Crystal record: Ba4SnZr5O15 (Cmmm)

Ba4SnZr5O15 was built from Ba4CaZr5O15 (Cmmm) by replacing Ca by Sr, then replacing Sr by Sn.

We optimised the atoms and lattice with plane-wave PBE in our DFT code, keeping the symmetry. We then ran the hybrid HSE06@PBE (GPAW) on the result. For comparison we relaxed it with the machine-learned potential MACE-MPA-0 and r2SCAN+rVV10 (our DFT code).

Computing times, on virtual CPUs of a shared Intel Xeon (Granite Rapids) server
Method | k-points | One run
PBE (our DFT code) | 6×4×4 | 70 s on 1 CPU
r2SCAN+rVV10 (our DFT code) | 6×4×4 | 98 s on 2 CPUs
HSE06@PBE (GPAW) | 3×2×2 | not given
MACE-MPA-0 | n/a | 1 s on 1 CPU
One run is the wall time to compute the 25-atom cell from scratch, at fixed geometry with those k-points, plus any analysis of its bands, orbitals and charges, which differs between methods.

A machine-learned potential finds that this structure, once disturbed, distorts and gains at least 29 meV per atom.

Orthorhombic, Cmmm (No. 65), with a = 5.964 Å, b = 29.798 Å, c = 4.219 Å
O 8p (0.251, 0.1496, 0), 8p (0.249, 0.0498, 0), 4e (1/4, 1/4, 0), 4j (0, 0.1998, 1/2), 4j (0, 0.4012, 1/2), 2d (0, 0, 1/2)
Sn 2c (0, 1/2, 1/2)
Zr 4i (0, 0.1997, 0), 4i (0, 0.4010, 0), 2a (0, 0, 0)
Ba 4j (0, 0.0994, 1/2), 4j (0, 0.3002, 1/2)

Zr has 6 O at 2.09 to 2.12 Å.

Property | PBE | HSE06@PBE | MACE-MPA-0 | r2SCAN+rVV10
Band gap (eV) | 3.10 | 4.27 | n/a | 3.50
Formation energy (eV/atom) | −3.088 | n/a | −3.188 | −3.441
Volume per atom (Å³) | 14.99 | n/a | 15.28 | 14.64
Harmonic-mean electron mass (m_e) | 0.893 | n/a | n/a | 0.880
Harmonic-mean hole mass (m_e) | n/a | n/a | n/a | 0.88
Highest TO phonon at Γ (cm⁻¹) | 751 | n/a | 750 | n/a

In PBE the valence edge is mainly O p; the conduction edge is mainly Sn p.

At 0 K, PBE finds it unstable, with imaginary vibration at the zone centre (down to 143i cm⁻¹).